Relaxed structures: Cd2HgZn2S5

In Cd2HgZn2S5, every Zn atom was replaced by Be, Mg or Cu. Each began in the structure of Cd2HgZn2S5, and the atoms and the lattice relaxed within its symmetry.

Cd2HgZn2S5 (R3m), relaxed in r2SCAN+D3(BJ)+SOC (our DFT code):
{"group": "R3m", "cell": {"a": 3.979, "c": 49.605}, "sites": [["Cd", "3a", 0, 0, 0.1327], ["Cd", "3a", 0, 0, 0.2638], ["Hg", "3a", 0, 0, 0.0007], ["S", "3a", 0, 0, 0.0819], ["S", "3a", 0, 0, 0.213], ["S", "3a", 0, 0, 0.4858], ["S", "3a", 0, 0, 0.688], ["S", "3a", 0, 0, 0.9503], ["Zn", "3a", 0, 0, 0.5324], ["Zn", "3a", 0, 0, 0.7347]]}

Cd2HgZn2S5 (R3m), relaxed in HISS (our DFT code):
{"group": "R3m", "cell": {"a": 3.999, "c": 49.552}, "sites": [["Cd", "3a", 0, 0, 0.1329], ["Cd", "3a", 0, 0, 0.2642], ["Hg", "3a", 0, 0, 0.0009], ["S", "3a", 0, 0, 0.082], ["S", "3a", 0, 0, 0.2132], ["S", "3a", 0, 0, 0.4855], ["S", "3a", 0, 0, 0.6875], ["S", "3a", 0, 0, 0.9502], ["Zn", "3a", 0, 0, 0.5324], ["Zn", "3a", 0, 0, 0.7345]]}

Cd2HgBe2S5 (R3m), relaxed in r2SCAN (our DFT code):
{"group": "R3m", "cell": {"a": 3.832, "c": 49.092}, "sites": [["Be", "3a", 0, 0, 0.2651], ["Be", "3a", 0, 0, 0.4695], ["Cd", "3a", 0, 0, 0.739], ["Cd", "3a", 0, 0, 0.8681], ["Hg", "3a", 0, 0, 0.9987], ["S", "3a", 0, 0, 0.0489], ["S", "3a", 0, 0, 0.3071], ["S", "3a", 0, 0, 0.5114], ["S", "3a", 0, 0, 0.7899], ["S", "3a", 0, 0, 0.919]]}

Cd2HgBe2S5 (R3m), relaxed in PBEsol (our DFT code):
{"group": "R3m", "cell": {"a": 3.8, "c": 48.646}, "sites": [["Be", "3a", 0, 0, 0.2649], ["Be", "3a", 0, 0, 0.4692], ["Cd", "3a", 0, 0, 0.739], ["Cd", "3a", 0, 0, 0.8682], ["Hg", "3a", 0, 0, 0.9987], ["S", "3a", 0, 0, 0.0489], ["S", "3a", 0, 0, 0.3072], ["S", "3a", 0, 0, 0.5115], ["S", "3a", 0, 0, 0.79], ["S", "3a", 0, 0, 0.9192]]}

Cd2HgBe2S5 (R3m), relaxed in GAM (VASP):
{"group": "R3m", "cell": {"a": 3.925, "c": 49.549}, "sites": [["Be", "3a", 0, 0, 0.5301], ["Be", "3a", 0, 0, 0.7346], ["Cd", "3a", 0, 0, 0.1324], ["Cd", "3a", 0, 0, 0.2614], ["Hg", "3a", 0, 0, 0.0019], ["S", "3a", 0, 0, 0.0809], ["S", "3a", 0, 0, 0.2099], ["S", "3a", 0, 0, 0.4884], ["S", "3a", 0, 0, 0.6929], ["S", "3a", 0, 0, 0.9509]]}

Cd2HgBe2S5 (R3m), relaxed in HISS (our DFT code):
{"group": "R3m", "cell": {"a": 3.826, "c": 48.639}, "sites": [["Be", "3a", 0, 0, 0.5306], ["Be", "3a", 0, 0, 0.7347], ["Cd", "3a", 0, 0, 0.132], ["Cd", "3a", 0, 0, 0.2614], ["Hg", "3a", 0, 0, 0.0017], ["S", "3a", 0, 0, 0.0809], ["S", "3a", 0, 0, 0.2102], ["S", "3a", 0, 0, 0.4883], ["S", "3a", 0, 0, 0.6924], ["S", "3a", 0, 0, 0.9512]]}

Cd2HgMg2S5 (R3m), relaxed in r2SCAN (our DFT code):
{"group": "R3m", "cell": {"a": 4.105, "c": 50.234}, "sites": [["Cd", "3a", 0, 0, 0.7347], ["Cd", "3a", 0, 0, 0.8668], ["Hg", "3a", 0, 0, 0.9996], ["Mg", "3a", 0, 0, 0.2654], ["Mg", "3a", 0, 0, 0.4668], ["S", "3a", 0, 0, 0.0505], ["S", "3a", 0, 0, 0.3143], ["S", "3a", 0, 0, 0.5156], ["S", "3a", 0, 0, 0.7855], ["S", "3a", 0, 0, 0.9175]]}

Cd2HgMg2S5 (R3m), relaxed in PBEsol (our DFT code):
{"group": "R3m", "cell": {"a": 4.084, "c": 49.805}, "sites": [["Cd", "3a", 0, 0, 0.1333], ["Cd", "3a", 0, 0, 0.2655], ["Hg", "3a", 0, 0, 0.0004], ["Mg", "3a", 0, 0, 0.5333], ["Mg", "3a", 0, 0, 0.7346], ["S", "3a", 0, 0, 0.0826], ["S", "3a", 0, 0, 0.2147], ["S", "3a", 0, 0, 0.4842], ["S", "3a", 0, 0, 0.6853], ["S", "3a", 0, 0, 0.9495]]}

Cd2HgMg2S5 (R3m), relaxed in GAM (VASP):
{"group": "R3m", "cell": {"a": 4.163, "c": 51.069}, "sites": [["Cd", "3a", 0, 0, 0.7352], ["Cd", "3a", 0, 0, 0.8668], ["Hg", "3a", 0, 0, 0.9993], ["Mg", "3a", 0, 0, 0.2651], ["Mg", "3a", 0, 0, 0.4672], ["S", "3a", 0, 0, 0.0506], ["S", "3a", 0, 0, 0.3133], ["S", "3a", 0, 0, 0.5153], ["S", "3a", 0, 0, 0.7862], ["S", "3a", 0, 0, 0.9177]]}

Cd2HgMg2S5 (R3m), relaxed in HSE06 (our DFT code):
{"group": "R3m", "cell": {"a": 4.109, "c": 50.206}, "sites": [["Cd", "3a", 0, 0, 0.1332], ["Cd", "3a", 0, 0, 0.2654], ["Hg", "3a", 0, 0, 0.0005], ["Mg", "3a", 0, 0, 0.5332], ["Mg", "3a", 0, 0, 0.7344], ["S", "3a", 0, 0, 0.0825], ["S", "3a", 0, 0, 0.2145], ["S", "3a", 0, 0, 0.4844], ["S", "3a", 0, 0, 0.6855], ["S", "3a", 0, 0, 0.9497]]}

Cd2HgMg2S5 (R3m), relaxed in HISS (our DFT code):
{"group": "R3m", "cell": {"a": 4.09, "c": 49.954}, "sites": [["Cd", "3a", 0, 0, 0.7345], ["Cd", "3a", 0, 0, 0.8668], ["Hg", "3a", 0, 0, 0.9995], ["Mg", "3a", 0, 0, 0.2656], ["Mg", "3a", 0, 0, 0.4668], ["S", "3a", 0, 0, 0.0503], ["S", "3a", 0, 0, 0.3147], ["S", "3a", 0, 0, 0.5157], ["S", "3a", 0, 0, 0.7853], ["S", "3a", 0, 0, 0.9175]]}

Cd2HgCu2S5 (R3m), relaxed in PBEsol (our DFT code):
{"group": "R3m", "cell": {"a": 3.87, "c": 49.139}, "sites": [["Cd", "3a", 0, 0, 0.7386], ["Cd", "3a", 0, 0, 0.8681], ["Cu", "3a", 0, 0, 0.2637], ["Cu", "3a", 0, 0, 0.4669], ["Hg", "3a", 0, 0, 0.9995], ["S", "3a", 0, 0, 0.0497], ["S", "3a", 0, 0, 0.3094], ["S", "3a", 0, 0, 0.513], ["S", "3a", 0, 0, 0.7889], ["S", "3a", 0, 0, 0.9188]]}

Cd2HgCu2S5 (R3m), relaxed in GAM (VASP):
{"group": "R3m", "cell": {"a": 4.043, "c": 50.447}, "sites": [["Cd", "3a", 0, 0, 0.7374], ["Cd", "3a", 0, 0, 0.8672], ["Cu", "3a", 0, 0, 0.2643], ["Cu", "3a", 0, 0, 0.4673], ["Hg", "3a", 0, 0, 0.9991], ["S", "3a", 0, 0, 0.0502], ["S", "3a", 0, 0, 0.3106], ["S", "3a", 0, 0, 0.5138], ["S", "3a", 0, 0, 0.7882], ["S", "3a", 0, 0, 0.9184]]}

Cd2HgCu2S5 (R3m), relaxed in r2SCAN+D3(BJ)+SOC (our DFT code):
{"group": "R3m", "cell": {"a": 3.881, "c": 49.337}, "sites": [["Cd", "3a", 0, 0, 0.1318], ["Cd", "3a", 0, 0, 0.2615], ["Cu", "3a", 0, 0, 0.5331], ["Cu", "3a", 0, 0, 0.7362], ["Hg", "3a", 0, 0, 0.0005], ["S", "3a", 0, 0, 0.0812], ["S", "3a", 0, 0, 0.2113], ["S", "3a", 0, 0, 0.4869], ["S", "3a", 0, 0, 0.6903], ["S", "3a", 0, 0, 0.9505]]}

Cd2HgCu2S5 (R3m), relaxed in HSE06 (our DFT code):
{"group": "R3m", "cell": {"a": 3.937, "c": 49.453}, "sites": [["Cd", "3a", 0, 0, 0.7379], ["Cd", "3a", 0, 0, 0.8678], ["Cu", "3a", 0, 0, 0.2639], ["Cu", "3a", 0, 0, 0.4667], ["Hg", "3a", 0, 0, 0.9992], ["S", "3a", 0, 0, 0.0497], ["S", "3a", 0, 0, 0.3104], ["S", "3a", 0, 0, 0.5137], ["S", "3a", 0, 0, 0.7885], ["S", "3a", 0, 0, 0.9188]]}

Cd2HgCu2S5 (R3m), relaxed in HISS (our DFT code):
{"group": "R3m", "cell": {"a": 3.916, "c": 49.193}, "sites": [["Cd", "3a", 0, 0, 0.7378], ["Cd", "3a", 0, 0, 0.8678], ["Cu", "3a", 0, 0, 0.2639], ["Cu", "3a", 0, 0, 0.4667], ["Hg", "3a", 0, 0, 0.9992], ["S", "3a", 0, 0, 0.0496], ["S", "3a", 0, 0, 0.3106], ["S", "3a", 0, 0, 0.5139], ["S", "3a", 0, 0, 0.7883], ["S", "3a", 0, 0, 0.9188]]}
